Relaxed structures: InGa2AlP4

In InGa2AlP4, one P atom in 16 (site 4 of 8) was replaced by Si or Ge. All runs used one cell of 32 atoms, in which the atoms and the lattice relaxed.

InGa2AlP4 (P1), relaxed in r2SCAN:
32
Lattice="-6.653 1.9593 -0.0166 -0.0003 7.836 0.0003 2.3234 3.9174 -13.4077" pbc="T T T"
P 1.3 7.835 -13.401
P 1.3 11.753 -13.401
P -3.156 5.877 -13.182
P -3.156 9.795 -13.181
Al -2.507 7.836 -11.929
Al -2.507 11.754 -11.929
Ga -0.006 7.836 -11.433
Ga -0.006 11.754 -11.433
P 0.687 5.876 -10.243
P 0.687 9.794 -10.243
P -3.77 7.836 -9.864
P -3.771 11.754 -9.864
Ga -3.078 5.877 -8.627
Ga -3.078 9.795 -8.627
Ga -0.603 5.877 -8.257
Ga -0.603 9.795 -8.257
P 0.064 3.917 -7.066
P 0.063 7.835 -7.066
P -4.428 5.877 -6.603
P -4.428 9.795 -6.603
Al -3.902 3.918 -5.317
Al -3.903 7.836 -5.317
In -1.293 3.918 -4.904
In -1.293 7.836 -4.903
P -0.468 1.959 -3.527
P -0.468 5.877 -3.526
P -4.969 3.918 -3.165
P -4.969 7.836 -3.165
Ga -4.366 1.959 -1.905
Ga -4.366 5.877 -1.905
In -1.819 1.959 -1.38
In -1.819 5.877 -1.379

InGa2AlP4 (P1), relaxed in PBEsol:
32
Lattice="-6.6317 1.9526 -0.0168 -0.0005 7.8088 0.0006 2.3153 3.9032 -13.3548" pbc="T T T"
P 1.29 7.807 -13.35
P 1.29 11.712 -13.349
P -3.145 5.856 -13.133
P -3.145 9.76 -13.132
Al -2.494 7.808 -11.883
Al -2.494 11.713 -11.882
Ga -0.004 7.808 -11.384
Ga -0.004 11.712 -11.383
P 0.683 5.856 -10.202
P 0.683 9.76 -10.201
P -3.756 7.809 -9.824
P -3.756 11.713 -9.824
Ga -3.068 5.856 -8.594
Ga -3.068 9.761 -8.593
Ga -0.605 5.856 -8.224
Ga -0.606 9.76 -8.223
P 0.059 3.903 -7.038
P 0.058 7.808 -7.038
P -4.411 5.857 -6.581
P -4.411 9.761 -6.581
Al -3.886 3.904 -5.296
Al -3.886 7.809 -5.296
In -1.285 3.904 -4.885
In -1.285 7.808 -4.885
P -0.475 1.952 -3.512
P -0.475 5.856 -3.512
P -4.952 3.905 -3.151
P -4.953 7.809 -3.15
Ga -4.353 1.953 -1.899
Ga -4.354 5.857 -1.899
In -1.816 1.952 -1.372
In -1.817 5.856 -1.372

Si substituting for P (site 4 of 8) in InGa2AlP4 (P1), 1 in 16, relaxed in r2SCAN:
32
Lattice="-6.6806 1.9511 -0.0268 0.0008 7.8069 0.0006 2.3133 3.9025 -13.4606" pbc="T T T"
P 1.3 7.809 -13.459
P 1.3 11.706 -13.444
P -3.19 9.76 -13.259
P -3.194 5.851 -13.217
Al -2.531 7.817 -11.983
Al -2.534 11.697 -11.973
Ga -0.026 7.808 -11.491
Ga -0.027 11.705 -11.479
P 0.689 5.856 -10.293
P 0.688 9.753 -10.278
P -3.806 7.811 -9.943
P -3.8 11.704 -9.924
Ga -3.124 5.866 -8.668
Ga -3.114 9.745 -8.677
Ga -0.659 5.857 -8.333
Ga -0.643 9.755 -8.297
P 0.023 3.908 -7.117
P 0.062 7.798 -7.097
Si -4.47 5.855 -6.663
P -4.466 9.76 -6.647
Al -3.922 3.883 -5.309
Al -3.921 7.829 -5.318
In -1.306 3.885 -4.938
In -1.304 7.825 -4.926
P -0.433 1.953 -3.521
P -0.454 5.854 -3.547
P -4.976 3.886 -3.151
P -4.993 7.825 -3.166
Ga -4.386 1.945 -1.873
Ga -4.375 5.862 -1.918
In -1.824 1.946 -1.395
In -1.82 5.86 -1.405

Si substituting for P (site 4 of 8) in InGa2AlP4 (P1), 1 in 16, relaxed in PBEsol:
32
Lattice="-6.6621 1.9426 -0.0276 0.0005 7.772 0.0011 2.3045 3.8842 -13.4072" pbc="T T T"
P 1.289 7.773 -13.407
P 1.289 11.652 -13.391
P -3.189 5.824 -13.164
P -3.183 9.716 -13.214
Al -2.519 7.785 -11.937
Al -2.524 11.641 -11.924
Ga -0.025 7.774 -11.442
Ga -0.028 11.651 -11.429
P 0.684 5.829 -10.25
P 0.684 9.709 -10.234
P -3.795 7.776 -9.903
P -3.789 11.651 -9.882
Ga -3.115 5.841 -8.639
Ga -3.105 9.7 -8.642
Ga -0.663 5.831 -8.3
Ga -0.646 9.709 -8.262
P 0.017 3.891 -7.088
P 0.058 7.761 -7.068
Si -4.457 5.829 -6.639
P -4.451 9.717 -6.625
Al -3.91 3.864 -5.287
Al -3.908 7.794 -5.298
In -1.303 3.867 -4.92
In -1.299 7.791 -4.909
P -0.439 1.944 -3.507
P -0.459 5.827 -3.534
P -4.978 7.792 -3.153
P -4.961 3.867 -3.136
Ga -4.376 1.935 -1.861
Ga -4.363 5.837 -1.915
In -1.823 1.937 -1.391
In -1.819 5.835 -1.401

Ge substituting for P (site 4 of 8) in InGa2AlP4 (P1), 1 in 16, relaxed in r2SCAN:
32
Lattice="-6.6873 1.9528 -0.0254 0.0015 7.8164 0.0004 2.3189 3.908 -13.4713" pbc="T T T"
P 1.303 7.819 -13.473
P 1.304 11.72 -13.456
P -3.192 9.772 -13.272
P -3.198 5.858 -13.219
Al -2.531 7.83 -11.999
Al -2.537 11.708 -11.985
Ga -0.025 7.819 -11.504
Ga -0.027 11.719 -11.491
P 0.691 5.864 -10.308
P 0.686 9.765 -10.289
P -3.811 7.825 -9.96
P -3.808 11.713 -9.937
Ga -3.107 5.875 -8.718
Ga -3.118 9.756 -8.687
Ga -0.652 5.861 -8.347
Ga -0.647 9.769 -8.306
P 0.004 3.914 -7.126
P 0.054 7.808 -7.105
Ge -4.427 5.862 -6.653
P -4.48 9.772 -6.657
Al -3.917 3.856 -5.286
Al -3.915 7.868 -5.298
In -1.3 3.885 -4.937
In -1.298 7.841 -4.923
P -0.457 5.861 -3.552
P -0.429 1.956 -3.519
P -5.003 7.837 -3.159
P -4.98 3.887 -3.138
Ga -4.392 1.945 -1.862
Ga -4.377 5.871 -1.918
In -1.826 1.947 -1.394
In -1.821 5.868 -1.406

Ge substituting for P (site 4 of 8) in InGa2AlP4 (P1), 1 in 16, relaxed in PBEsol:
32
Lattice="-6.6688 1.9441 -0.0269 0.001 7.7798 0.0009 2.3086 3.8886 -13.4233" pbc="T T T"
P 1.29 11.664 -13.407
P -3.194 5.829 -13.171
P -3.187 9.726 -13.234
Al -2.521 7.797 -11.958
Al -2.528 11.649 -11.941
Ga -0.026 7.783 -11.461
Ga -0.03 11.662 -11.446
P 0.685 5.836 -10.271
P 0.68 9.719 -10.25
P -3.801 7.79 -9.927
P -3.798 11.657 -9.9
Ga -3.097 5.848 -8.695
Ga -3.111 9.709 -8.656
Ga -0.656 5.833 -8.319
Ga -0.652 9.722 -8.275
P 0 3.895 -7.1
P 0.047 7.77 -7.079
Ge -4.412 5.834 -6.633
P -4.468 9.727 -6.64
Al -3.905 3.834 -5.264
Al -3.902 7.835 -5.278
In -1.296 3.864 -4.922
In -1.292 7.806 -4.907
P -0.434 1.947 -3.505
P -0.465 5.833 -3.541
P -4.965 3.867 -3.123
P -4.99 7.804 -3.147
Ga -4.365 5.846 -1.916
Ga -4.382 1.934 -1.85
In -1.826 1.937 -1.39
In -1.819 5.842 -1.402
P -1.019 3.893 -0.005
